Relaxed structures: Hf5Ti5Ge6

One point defect at a time was put into Hf5Ti5Ge6: Hf vacancy (next to 5 Ge, 6 Hf and 4 Ti); O interstitial. The perfect cell has 32 atoms. Its lattice was held, and the atoms relaxed.

A neutral Hf vacancy (next to 5 Ge, 6 Hf and 4 Ti) in Hf5Ti5Ge6 (Amm2), 32-atom cell, relaxed in r2SCAN:
{"group": "Imm2", "cell": {"a": 10.623, "b": 13.356, "c": 7.818}, "sites": [["Ge", "2a", 0, 0, 0.655], ["Ge", "2b", 0, 0.5, 0.1501], ["Ge", "4c", 0.2475, 0.5, 0.3521], ["Ge", "4d", 0, 0.1883, 0.0501], ["Ge", "4d", 0, 0.3003, 0.5549], ["Ge", "8e", 0.2487, 0.1942, 0.4521], ["Hf", "2b", 0, 0.5, 0.5018], ["Hf", "4d", 0, 0.1203, 0.3769], ["Hf", "4d", 0, 0.376, 0.8786], ["Hf", "8e", 0.2497, 0.3781, 0.6296], ["Ti", "4c", 0.248, 0, 0.5094], ["Ti", "8e", 0.1239, 0.3307, 0.2505], ["Ti", "8e", 0.1263, 0.1659, 0.7533]]}

A neutral Hf vacancy (next to 5 Ge, 6 Hf and 4 Ti) in Hf5Ti5Ge6 (Amm2), 32-atom cell, relaxed in PBEsol:
{"group": "Imm2", "cell": {"a": 10.529, "b": 13.265, "c": 7.768}, "sites": [["Ge", "2a", 0, 0, 0.6587], ["Ge", "2b", 0, 0.5, 0.1514], ["Ge", "4c", 0.2486, 0.5, 0.3505], ["Ge", "4d", 0, 0.1884, 0.0494], ["Ge", "4d", 0, 0.2998, 0.5542], ["Ge", "8e", 0.2488, 0.1947, 0.4526], ["Hf", "2b", 0, 0.5, 0.503], ["Hf", "4d", 0, 0.1194, 0.3768], ["Hf", "4d", 0, 0.3764, 0.8781], ["Hf", "8e", 0.2494, 0.3786, 0.6301], ["Ti", "4c", 0.2486, 0, 0.5087], ["Ti", "8e", 0.1238, 0.3305, 0.2505], ["Ti", "8e", 0.1265, 0.1666, 0.753]]}

A neutral O interstitial in Hf5Ti5Ge6 (Amm2), 32-atom cell, relaxed in r2SCAN:
33
Lattice="0 0 7.8181 5.3115 6.6782 -3.9091 -5.3115 6.6782 3.9091" pbc="T T T"
Ge 2.67 4.056 -0.358
Ge 2.67 9.3 -0.358
Ti 2.634 6.678 0.03
Ge 0.001 2.656 0.425
Ge 0.001 10.7 0.425
Ge -0.018 6.678 1.189
Ti -1.331 4.445 1.972
Ti 1.328 4.459 1.981
Ti -1.331 8.912 1.972
Ti 1.328 8.897 1.981
Ge 2.668 6.678 2.727
Ge -2.656 6.678 2.767
Hf -0.004 1.637 2.935
Hf -0.004 11.719 2.935
Hf 0.006 6.678 3.94
Hf 5.303 6.678 3.905
Ge -0.011 4.005 4.322
Ge -0.011 9.352 4.322
Hf -2.648 5.027 4.919
Hf 2.653 5.04 4.925
Hf -2.648 8.329 4.919
Hf 2.653 8.317 4.925
Ge 0.001 0 5.066
Ti -1.327 2.234 5.896
Ti 1.33 2.254 5.89
O 1.33 6.678 5.875
Ti -1.327 11.122 5.896
Ti 1.33 11.103 5.89
Hf 0.01 5.052 6.844
Hf 0.01 8.304 6.844
Ge -2.654 4.079 7.445
Ge -2.654 9.278 7.445
Ti -2.639 6.678 7.918

A neutral O interstitial in Hf5Ti5Ge6 (Amm2), 32-atom cell, relaxed in PBEsol:
33
Lattice="0 0 7.768 5.2645 6.6327 -3.884 -5.2645 6.6327 3.884" pbc="T T T"
Hf 5.259 6.633 -3.881
Ge 2.648 4.024 -0.352
Ge 2.648 9.242 -0.352
Ti 2.604 6.633 0.012
Ge 0.002 2.645 0.418
Ge 0.002 10.621 0.418
Ge -0.02 6.633 1.189
Ge 5.26 6.633 1.156
Ti -1.318 4.413 1.961
Ti 1.316 4.427 1.968
Ti 1.316 8.839 1.968
Ti -1.318 8.852 1.961
Ge -2.63 6.633 2.739
Ge 2.645 6.633 2.696
Hf -0.002 1.616 2.91
Hf -0.002 11.649 2.91
Hf 0.007 6.633 3.924
Ge -0.012 3.971 4.291
Ge -0.012 9.295 4.291
Hf -2.626 5.002 4.891
Hf 2.633 5.01 4.896
Hf -2.626 8.264 4.891
Hf 2.633 8.255 4.896
O 1.328 6.633 5.849
Ti -1.316 2.221 5.859
Ti 1.318 2.236 5.852
Ti -1.316 11.044 5.859
Ti 1.318 11.029 5.852
Hf 0.008 5.023 6.797
Hf 0.008 8.243 6.797
Ge -2.631 4.047 7.402
Ge -2.631 9.218 7.402
Ti -2.621 6.633 7.86
